Relaxed structures: LiGaTe2

In LiGaTe2, every Ga atom was replaced by Al or In. Each began in the structure of LiGaTe2, and the atoms and the lattice relaxed within its symmetry.

LiGaTe2 (I-42d), relaxed in PBE+D3(BJ) (CP2K):
{"group": "I-42d", "cell": {"a": 6.25, "c": 11.87}, "sites": [["Ga", "4a", 0, 0, 0], ["Li", "4b", 0, 0, 0.5], ["Te", "8d", 0.244, 0.75, 0.125]]}

LiAlTe2 (I-42d), relaxed in PBE+D3(BJ) (CP2K):
{"group": "I-42d", "cell": {"a": 6.267, "c": 11.75}, "sites": [["Al", "4a", 0, 0, 0], ["Li", "4b", 0, 0, 0.5], ["Te", "8d", 0.24, 0.75, 0.125]]}

LiInTe2 (I-42d), relaxed in PBE+D3(BJ) (CP2K):
{"group": "I-42d", "cell": {"a": 6.363, "c": 12.66}, "sites": [["In", "4a", 0, 0, 0], ["Li", "4b", 0, 0, 0.5], ["Te", "8d", 0.2329, 0.75, 0.625]]}

LiAlTe2 (I-42d), held on the lattice of LiGaTe2, relaxed in r2SCAN (VASP):
{"group": "I-42d", "cell": {"a": 6.366, "c": 11.85}, "sites": [["Al", "4a", 0, 0, 0], ["Li", "4b", 0, 0, 0.5], ["Te", "8d", 0.2316, 0.75, 0.125]]}

LiAlTe2 (I-42d), held on the lattice of LiGaTe2, relaxed in PBE+D3(BJ) (CP2K):
{"group": "I-42d", "cell": {"a": 6.25, "c": 11.868}, "sites": [["Al", "4a", 0, 0, 0], ["Li", "4b", 0, 0, 0.5], ["Te", "8d", 0.24, 0.75, 0.125]]}
